Relaxed structures: SiC

Biaxial strain was applied to SiC in the (0001) plane. Positive strain is tensile. The atoms and the rest of the lattice relaxed, so that the only stress is the imposed one.

SiC (R3m), +1.2% biaxial strain in the (0001) plane, relaxed in LDA (VASP):
{"group": "R3m", "cell": {"a": 3.104, "c": 60.031}, "sites": [["C", "3a", 0, 0, 0.0313], ["C", "3a", 0, 0, 0.1563], ["C", "3a", 0, 0, 0.2812], ["C", "3a", 0, 0, 0.4479], ["C", "3a", 0, 0, 0.5313], ["C", "3a", 0, 0, 0.6562], ["C", "3a", 0, 0, 0.7396], ["C", "3a", 0, 0, 0.9063], ["Si", "3a", 0, 0, 0.1249], ["Si", "3a", 0, 0, 0.2499], ["Si", "3a", 0, 0, 0.4165], ["Si", "3a", 0, 0, 0.4999], ["Si", "3a", 0, 0, 0.6248], ["Si", "3a", 0, 0, 0.7082], ["Si", "3a", 0, 0, 0.8749], ["Si", "3a", 0, 0, 0.9999]]}

SiC (R3m), +2.4% biaxial strain in the (0001) plane, relaxed in LDA (VASP):
{"group": "R3m", "cell": {"a": 3.141, "c": 59.89}, "sites": [["C", "3a", 0, 0, 0.0937], ["C", "3a", 0, 0, 0.2604], ["C", "3a", 0, 0, 0.3438], ["C", "3a", 0, 0, 0.4687], ["C", "3a", 0, 0, 0.5521], ["C", "3a", 0, 0, 0.7187], ["C", "3a", 0, 0, 0.8436], ["C", "3a", 0, 0, 0.9686], ["Si", "3a", 0, 0, 0.0002], ["Si", "3a", 0, 0, 0.1252], ["Si", "3a", 0, 0, 0.2918], ["Si", "3a", 0, 0, 0.3752], ["Si", "3a", 0, 0, 0.5001], ["Si", "3a", 0, 0, 0.5835], ["Si", "3a", 0, 0, 0.7502], ["Si", "3a", 0, 0, 0.8752]]}

SiC (R3m), +3.6% biaxial strain in the (0001) plane, relaxed in LDA (VASP):
{"group": "R3m", "cell": {"a": 3.178, "c": 59.757}, "sites": [["C", "3a", 0, 0, 0.0314], ["C", "3a", 0, 0, 0.1565], ["C", "3a", 0, 0, 0.2813], ["C", "3a", 0, 0, 0.448], ["C", "3a", 0, 0, 0.5314], ["C", "3a", 0, 0, 0.6563], ["C", "3a", 0, 0, 0.7397], ["C", "3a", 0, 0, 0.9064], ["Si", "3a", 0, 0, 0.1248], ["Si", "3a", 0, 0, 0.2498], ["Si", "3a", 0, 0, 0.4164], ["Si", "3a", 0, 0, 0.4998], ["Si", "3a", 0, 0, 0.6247], ["Si", "3a", 0, 0, 0.7081], ["Si", "3a", 0, 0, 0.8748], ["Si", "3a", 0, 0, 0.9998]]}

SiC (R3m), +3.6% biaxial strain in the (0001) plane, other dimensions held, relaxed in LDA (VASP):
{"group": "R3m", "cell": {"a": 3.178, "c": 60.181}, "sites": [["C", "3a", 0, 0, 0.0314], ["C", "3a", 0, 0, 0.1564], ["C", "3a", 0, 0, 0.2813], ["C", "3a", 0, 0, 0.4479], ["C", "3a", 0, 0, 0.5313], ["C", "3a", 0, 0, 0.6562], ["C", "3a", 0, 0, 0.7396], ["C", "3a", 0, 0, 0.9063], ["Si", "3a", 0, 0, 0.1248], ["Si", "3a", 0, 0, 0.2498], ["Si", "3a", 0, 0, 0.4164], ["Si", "3a", 0, 0, 0.4999], ["Si", "3a", 0, 0, 0.6247], ["Si", "3a", 0, 0, 0.7082], ["Si", "3a", 0, 0, 0.8748], ["Si", "3a", 0, 0, 0.9998]]}
